Relaxed structures: PdTa2N3Br3

In PdTa2N3Br3, one Br atom in 9 (site 3 of 3) was replaced by S or Te. All runs used one cell of 27 atoms, in which the atoms and the lattice relaxed.

Te substituting for Br (site 3 of 3) in PdTa2N3Br3 (Cm), 1 in 9, relaxed in PBE+D3(BJ) (VASP):
27
Lattice="-6.1826 -4.8082 -0.6741 -6.1826 4.8082 -0.6741 3.7828 0 -7.9284" pbc="T T T"
Pd -8.547 -0.019 -9.05
Pd -2.364 -1.583 -8.376
Pd -2.414 1.603 -8.365
N -6.957 -0.008 -7.831
N -0.774 -1.595 -7.157
N -0.784 1.603 -7.162
Br -9.681 -0.004 -6.925
Ta -7.334 -1.623 -6.602
Ta -7.337 1.603 -6.609
Br -3.498 -1.599 -6.25
Br -3.513 1.603 -6.13
Ta -1.151 0.02 -5.928
N -6.261 0.013 -5.556
N -0.078 -1.616 -4.882
N -0.047 1.603 -4.868
N -8.178 -1.622 -4.672
N -8.209 1.603 -4.683
Ta -7.275 0.023 -3.952
N -1.995 0.019 -3.998
Br -11.305 0.01 -3.477
Ta -1.092 -1.625 -3.278
Ta -1.076 1.603 -3.271
Br -5.122 -1.613 -2.803
Te -5.049 1.603 -2.734
Br -8.271 -1.598 -1.767
Br -8.332 1.603 -1.729
Br -2.089 -0.005 -1.093
